Computed properties of SiGeTeS3 (P1)

SiGeTeS3 was derived from SiS2 (I-42d) by replacing 25% of the S by Te in an ordered pattern, then making a 1 + 1 superlattice of Si and Ge (100) planes (on the ordered crystal's own axes).

VASP relaxed the cell in PBE, with PBE PAW potentials (Si, S, Ge_d, Te), a 500 eV cutoff, Gaussian smearing of 0.02 eV. That geometry also served for the hybrid HSE06 (PySCF). A copy was also relaxed with the machine-learned potential PET-MAD-S 1.6+D3(BJ).

Computing times, on virtual CPUs of a shared server
Method | k-points | One run
PBE (VASP) | 5×5×5 | not given
GLLB-SC (GPAW) | 5×5×5 | 1.8 min on 2 CPUs
HSE06 (PySCF) | 3×3×3 | not given
PET-MAD-S 1.6+D3(BJ) | n/a | under 1 s on 1 CPU
One run is the wall time to compute the 6-atom cell from scratch, at fixed geometry with those k-points, plus any analysis of its bands, orbitals and charges, which differs between methods.

The HSE06 k-mesh misses a band edge, which was reached by a step of 0.34 eV along the PBE bands. Spin-orbit coupling is left out of the properties listed below, though the crystal holds Te. The formation energy's elemental references include the S8 molecule.

Property | PBE | HSE06 | PET-MAD-S 1.6+D3(BJ)
Band gap (eV) | 1.45 | 2.17 | n/a
Formation energy (eV/atom) | −0.348 | n/a | −0.490
Volume per atom (Å³) | 27.61 | n/a | 25.47
Bulk modulus (GPa) | n/a | n/a | 27

In PBE the gap is indirect; the valence edge is mainly Te p and S p; the conduction edge is mainly Ge s, S p and Te p.

At 0 K, PET-MAD-S 1.6+D3(BJ) finds no imaginary vibration in a supercell of 48 atoms.

data_SiGeTeS3
_symmetry_space_group_name_H-M 'P1'
_symmetry_Int_Tables_number 1
_cell_length_a 5.805
_cell_length_b 6.058
_cell_length_c 6.204
_cell_angle_alpha 116.22
_cell_angle_beta 90.26
_cell_angle_gamma 118.41
loop_
_atom_site_label
_atom_site_fract_x
_atom_site_fract_y
_atom_site_fract_z
Ge1 0.7532 0.4973 0.2411
Si1 0.0132 0.0082 0.0144
Te1 0.6276 0.7591 0.6371
S1 0.3716 0.2476 0.9233
S2 0.8838 0.2321 0.3161
S3 0.1006 0.7556 0.1181